Relaxed structures: BaAl2S4

In BaAl2S4, every Ba atom was replaced by Sr or Pb. Each began in the structure of BaAl2S4, and the atoms and the lattice relaxed within its symmetry.

BaAl2S4 (I422), relaxed in HSE06 (VASP):
{"group": "I422", "cell": {"a": 7.813, "c": 5.896}, "sites": [["Al", "4c", 0, 0.5, 0], ["Ba", "2a", 0, 0, 0], ["S", "8j", 0.1547, 0.3453, 0.75]]}

BaAl2S4 (I422), relaxed in PBEsol (Quantum ESPRESSO):
{"group": "I422", "cell": {"a": 7.685, "c": 5.877}, "sites": [["Al", "4c", 0, 0.5, 0], ["Ba", "2a", 0, 0, 0], ["S", "8j", 0.1586, 0.3414, 0.75]]}

BaAl2S4 (I422), relaxed in vdW-DF2 (VASP):
{"group": "I422", "cell": {"a": 7.966, "c": 6.019}, "sites": [["Al", "4c", 0, 0.5, 0], ["Ba", "2a", 0, 0, 0], ["S", "8j", 0.1536, 0.3464, 0.75]]}

SrAl2S4 (I422), relaxed in HSE06 (VASP):
{"group": "I422", "cell": {"a": 7.5, "c": 5.887}, "sites": [["Al", "4c", 0, 0.5, 0], ["S", "8j", 0.1611, 0.3389, 0.75], ["Sr", "2a", 0, 0, 0]]}

SrAl2S4 (I422), relaxed in PBEsol (Quantum ESPRESSO):
{"group": "I422", "cell": {"a": 7.363, "c": 5.87}, "sites": [["Al", "4c", 0, 0.5, 0], ["S", "8j", 0.1655, 0.3345, 0.75], ["Sr", "2a", 0, 0, 0]]}

SrAl2S4 (I422), relaxed in vdW-DF2 (VASP):
{"group": "I422", "cell": {"a": 7.644, "c": 6.01}, "sites": [["Al", "4c", 0, 0.5, 0], ["S", "8j", 0.1599, 0.3401, 0.75], ["Sr", "2a", 0, 0, 0]]}

PbAl2S4 (I422), relaxed in PBEsol (Quantum ESPRESSO):
{"group": "I422", "cell": {"a": 7.3, "c": 5.881}, "sites": [["Al", "4c", 0, 0.5, 0], ["Pb", "2a", 0, 0, 0], ["S", "8j", 0.167, 0.333, 0.75]]}

PbAl2S4 (I422), relaxed in r2SCAN (VASP):
{"group": "I422", "cell": {"a": 7.436, "c": 5.893}, "sites": [["Al", "4c", 0, 0.5, 0], ["Pb", "2a", 0, 0, 0], ["S", "8j", 0.1627, 0.3373, 0.75]]}

PbAl2S4 (I422), relaxed in vdW-DF2 (VASP):
{"group": "I422", "cell": {"a": 7.687, "c": 6.015}, "sites": [["Al", "4c", 0, 0.5, 0], ["Pb", "2a", 0, 0, 0], ["S", "8j", 0.1592, 0.3408, 0.75]]}

SrAl2S4 (I422), held on the lattice of BaAl2S4, relaxed in HSE06 (VASP):
{"group": "I422", "cell": {"a": 7.814, "c": 5.896}, "sites": [["Al", "4c", 0, 0.5, 0], ["S", "8j", 0.1555, 0.3445, 0.75], ["Sr", "2a", 0, 0, 0]]}

SrAl2S4 (I422), held on the lattice of BaAl2S4, relaxed in PBEsol (Quantum ESPRESSO):
{"group": "I422", "cell": {"a": 7.685, "c": 5.877}, "sites": [["Al", "4c", 0, 0.5, 0], ["S", "8j", 0.1596, 0.3404, 0.75], ["Sr", "2a", 0, 0, 0]]}

SrAl2S4 (I422), held on the lattice of BaAl2S4, relaxed in vdW-DF2 (VASP):
{"group": "I422", "cell": {"a": 7.964, "c": 6.017}, "sites": [["Al", "4c", 0, 0.5, 0], ["S", "8j", 0.1547, 0.3453, 0.75], ["Sr", "2a", 0, 0, 0]]}
